Relaxed structures: CrCo2

In CrCo2, a fraction x of the Cr atoms was replaced by Fe. Every composition used one cell of 12 atoms with 4 of these sites, and the atoms and the lattice relaxed.

CrCo2 (P21/m), relaxed in PBEsol:
{"group": "P2_1/m", "cell": {"a": 2.45, "b": 3.919, "c": 6.499, "beta": 100.85}, "sites": [["Co", "2e", 0.2226, 0.25, 0.4452], ["Co", "2e", 0.444, 0.75, 0.8884], ["Cr", "2e", 0.1117, 0.75, 0.2229]]}

CrCo2 (P21/m), relaxed in r2SCAN:
{"group": "P2_1/m", "cell": {"a": 2.456, "b": 3.932, "c": 6.51, "beta": 100.86}, "sites": [["Co", "2e", 0.2228, 0.25, 0.4456], ["Co", "2e", 0.4441, 0.75, 0.8884], ["Cr", "2e", 0.1116, 0.75, 0.2226]]}

Cr3FeCo8 (Cm), relaxed in r2SCAN:
{"group": "Cm", "cell": {"a": 4.888, "b": 7.831, "c": 6.501, "beta": 100.84}, "sites": [["Co", "2a", 0.0967, 0, 0.8928], ["Co", "2a", 0.0991, 0.5, 0.8901], ["Co", "2a", 0.2632, 0, 0.5543], ["Co", "2a", 0.2633, 0.5, 0.5525], ["Co", "4b", 0.1528, 0.2505, 0.1115], ["Co", "4b", 0.4864, 0.2514, 0.4455], ["Cr", "2a", 0.4303, 0, 0.2231], ["Cr", "4b", 0.3191, 0.249, 0.7757], ["Fe", "2a", 0.4309, 0.5, 0.2219]]}

CrFeCo4 (P-1), spin-polarized, relaxed in r2SCAN (doubtful):
{"group": "P-1", "cell": {"a": 4.823, "b": 4.828, "c": 6.562, "alpha": 96.49, "beta": 95.42, "gamma": 116.13}, "sites": [["Co", "2i", 0.0183, 0.7624, 0.5488], ["Co", "2i", 0.1614, 0.402, 0.1265], ["Co", "2i", 0.3387, 0.0997, 0.878], ["Co", "2i", 0.4939, 0.7374, 0.4498], ["Cr", "2i", 0.3182, 0.5745, 0.7847], ["Fe", "2i", 0.1782, 0.9238, 0.2045]]}

FeCo2 (P21/m), spin-polarized, relaxed in PBEsol:
{"group": "P2_1/m", "cell": {"a": 2.434, "b": 3.915, "c": 6.449, "beta": 100.87}, "sites": [["Co", "2e", 0.2218, 0.75, 0.4433], ["Co", "2e", 0.4442, 0.25, 0.8882], ["Fe", "2e", 0.1101, 0.25, 0.2204]]}
